Relaxed structures: Mg3Al2O6

In Mg3Al2O6, every Mg atom was replaced by Zn or Cd. Each began in the structure of Mg3Al2O6, and the atoms and the lattice relaxed within its symmetry.

Mg3Al2O6 (R3m), relaxed in r2SCAN:
{"group": "R3m", "cell": {"a": 3.137, "c": 40.39}, "sites": [["Al", "3a", 0, 0, 0.0021], ["Al", "3a", 0, 0, 0.136], ["Mg", "3a", 0, 0, 0.2639], ["Mg", "3a", 0, 0, 0.7403], ["Mg", "3a", 0, 0, 0.8651], ["O", "3a", 0, 0, 0.0894], ["O", "3a", 0, 0, 0.1826], ["O", "3a", 0, 0, 0.3128], ["O", "3a", 0, 0, 0.6914], ["O", "3a", 0, 0, 0.8026], ["O", "3a", 0, 0, 0.9137]]}

Zn3Al2O6 (R3m), relaxed in r2SCAN:
{"group": "R3m", "cell": {"a": 3.1, "c": 41.399}, "sites": [["Al", "3a", 0, 0, 0.0019], ["Al", "3a", 0, 0, 0.1359], ["O", "3a", 0, 0, 0.0894], ["O", "3a", 0, 0, 0.182], ["O", "3a", 0, 0, 0.3131], ["O", "3a", 0, 0, 0.6904], ["O", "3a", 0, 0, 0.8023], ["O", "3a", 0, 0, 0.9142], ["Zn", "3a", 0, 0, 0.2656], ["Zn", "3a", 0, 0, 0.7381], ["Zn", "3a", 0, 0, 0.8669]]}

Cd3Al2O6 (R3m), relaxed in r2SCAN:
{"group": "R3m", "cell": {"a": 3.219, "c": 45.664}, "sites": [["Al", "3a", 0, 0, 0.8651], ["Al", "3a", 0, 0, 0.9965], ["Cd", "3a", 0, 0, 0.1346], ["Cd", "3a", 0, 0, 0.2622], ["Cd", "3a", 0, 0, 0.7307], ["O", "3a", 0, 0, 0.0873], ["O", "3a", 0, 0, 0.199], ["O", "3a", 0, 0, 0.3109], ["O", "3a", 0, 0, 0.6828], ["O", "3a", 0, 0, 0.8242], ["O", "3a", 0, 0, 0.9067]]}

Cd3Al2O6 (R3m), held on the lattice of Mg3Al2O6, relaxed in r2SCAN:
{"group": "R3m", "cell": {"a": 3.137, "c": 40.39}, "sites": [["Al", "3a", 0, 0, 0.0034], ["Al", "3a", 0, 0, 0.1346], ["Cd", "3a", 0, 0, 0.2692], ["Cd", "3a", 0, 0, 0.7372], ["Cd", "3a", 0, 0, 0.8654], ["O", "3a", 0, 0, 0.0918], ["O", "3a", 0, 0, 0.1771], ["O", "3a", 0, 0, 0.3184], ["O", "3a", 0, 0, 0.6877], ["O", "3a", 0, 0, 0.8008], ["O", "3a", 0, 0, 0.9142]]}

Cd3Al2O6 (R3m), held on the lattice of Mg3Al2O6, relaxed in PBEsol:
{"group": "R3m", "cell": {"a": 3.148, "c": 40.442}, "sites": [["Al", "3a", 0, 0, 0.0033], ["Al", "3a", 0, 0, 0.1346], ["Cd", "3a", 0, 0, 0.2693], ["Cd", "3a", 0, 0, 0.7371], ["Cd", "3a", 0, 0, 0.8655], ["O", "3a", 0, 0, 0.0916], ["O", "3a", 0, 0, 0.1773], ["O", "3a", 0, 0, 0.3185], ["O", "3a", 0, 0, 0.6876], ["O", "3a", 0, 0, 0.8009], ["O", "3a", 0, 0, 0.9144]]}
